Relaxed structures: Sn2SSe3

In Sn2SSe3, one S atom in 4 was replaced by N, P or Bi. All runs used one cell of 24 atoms, in which the atoms and the lattice relaxed.

N substituting for S in Sn2SSe3 (P3m1), 1 in 4, spin-polarized, relaxed in PBE+D3(BJ) (GPAW):
{"group": "P3m1", "cell": {"a": 7.575, "c": 11.442}, "sites": [["N", "1a", 0, 0, 0.9131], ["S", "3d", 0.0049, 0.5024, 0.8628], ["Se", "1a", 0, 0, 0.3622], ["Se", "1c", "2/3", "1/3", 0.1146], ["Se", "1c", "2/3", "1/3", 0.643], ["Se", "3d", 0.0018, 0.5009, 0.3639], ["Se", "3d", 0.1644, 0.3288, 0.6447], ["Se", "3d", 0.1691, 0.3381, 0.1308], ["Sn", "1b", "1/3", "2/3", 0.5073], ["Sn", "1b", "1/3", "2/3", 0.9908], ["Sn", "3d", 0.3129, 0.1564, 0.9844], ["Sn", "3d", 0.3332, 0.1666, 0.5032]]}

P substituting for S in Sn2SSe3 (P3m1), 1 in 4, spin-polarized, relaxed in PBE+D3(BJ) (GPAW):
{"group": "P3m1", "cell": {"a": 7.678, "c": 11.303}, "sites": [["P", "1a", 0, 0, 0.8498], ["S", "3d", 0.0064, 0.5032, 0.8606], ["Se", "1a", 0, 0, 0.3687], ["Se", "1c", "2/3", "1/3", 0.1177], ["Se", "1c", "2/3", "1/3", 0.6487], ["Se", "3d", 0.0038, 0.5019, 0.3712], ["Se", "3d", 0.1624, 0.3247, 0.654], ["Se", "3d", 0.1658, 0.3315, 0.1267], ["Sn", "1b", "1/3", "2/3", 0.5155], ["Sn", "1b", "1/3", "2/3", 0.9917], ["Sn", "3d", 0.3295, 0.1648, 0.9804], ["Sn", "3d", 0.3327, 0.1663, 0.5097]]}

Bi substituting for S in Sn2SSe3 (P3m1), 1 in 4, relaxed in PBE+D3(BJ) (GPAW):
{"group": "P3m1", "cell": {"a": 7.678, "c": 11.819}, "sites": [["Bi", "1a", 0, 0, 0.795], ["S", "3d", 0.0024, 0.5012, 0.8715], ["Se", "1a", 0, 0, 0.3774], ["Se", "1c", "2/3", "1/3", 0.1295], ["Se", "1c", "2/3", "1/3", 0.6468], ["Se", "3d", 0.1693, 0.3387, 0.1308], ["Se", "3d", 0.1719, 0.3438, 0.6483], ["Se", "3d", 0.5069, 0.0138, 0.3677], ["Sn", "1b", "1/3", "2/3", 0.4807], ["Sn", "1b", "1/3", "2/3", 0.9919], ["Sn", "3d", 0.3356, 0.1678, 0.5106], ["Sn", "3d", 0.3392, 0.1696, 0.9973]]}
